Computed properties of Cd5Zn (P-6m2)

Cd5Zn was modelled from Mg5Zn (P-6m2) by replacing Mg by Cd.

Structure relaxed by r2SCAN in our DFT code. Relaxed separately: the hybrid HSE06 (our DFT code).

Computing times, on virtual CPUs of a shared AMD EPYC server
Method | k-points | One run
r2SCAN (our DFT code) | 14×14×3 | 64 s on 1 CPU
mBEEF (VASP) | 14×14×3 | not given
LAK (VASP) | 14×14×3 | not given
HSE06 (our DFT code) | 11×11×3 | 43 s on 8 CPUs
One run is the wall time to compute the 6-atom cell from scratch, at fixed geometry with those k-points, plus any analysis of its bands, orbitals and charges, which differs between methods.

The plasma energy is the unscreened one, from the bands' slopes on the Fermi surface, which was sampled on a fine grid of its own, and not on the k-mesh. It is not the plasmon's energy, which is shifted by transitions between bands. Among metals that have been measured, Drude fits to optical data mostly come within 10% of such values for simple and noble metals. They are up to about 40% lower for transition metals and their compounds, and lower still for strongly correlated ones. The mean over directions is a root mean square. The product ρλ of resistivity and mean free path follows from the Fermi surface alone, which was sampled on a fine grid of its own, and not on the k-mesh. It assumes one mean free path λ for all electrons, and gives neither ρ nor λ by itself. The smaller it is, the less resistivity a thin film's or wire's surfaces add. As a guide to real films it is rough: among metals that have been measured, fits to resistivity against thickness match it for some, and are larger for most, at times tenfold. The mean over directions is a harmonic one. HSE06 tends to make a metal's bands too wide and its moments too large, so a GGA is often nearer to measurement.

The crystal is hexagonal (P-6m2). Its primitive cell in POSCAR format:
Cd5Zn
1.0
2.9777 0 0
-1.4888 2.5787 0
0 0 16.0522
Cd Zn
5 1
Direct
0 0 0
0 0 0.3525
0 0 0.6475
0.3333 0.6667 0.1783
0.3333 0.6667 0.8217
0.3333 0.6667 0.5

Property | r2SCAN | HSE06
Formation energy (eV/atom) | 0.045 | 0.019
Volume per atom (Å³) | 20.54 | 20.97
Drude plasma energy (mean over directions), in eV | 6.82 | n/a
Resistivity times mean free path, ρλ (mean over directions), in 10⁻¹⁶ Ω m² | 14.43 | n/a

It has no band gap in r2SCAN, and the states at the Fermi level are mainly Cd p and Cd s. It has none in HSE06 either. LAK in the program VASP disagrees on the volume per atom, giving 23.66 Å³. Local-orbital LDA in the program SIESTA disagrees on the volume per atom, giving 18.59 Å³. The machine-learned potential PET-MAD-S 1.6 has no result, as it relaxes the crystal to another structure.

At 0 K, PBEsol in our DFT code finds an imaginary vibration in a supercell of 300 atoms, which may only come from too few k-points, though HSE06 finds no imaginary vibration at the zone centre. In r2SCAN it is unstable against its elements.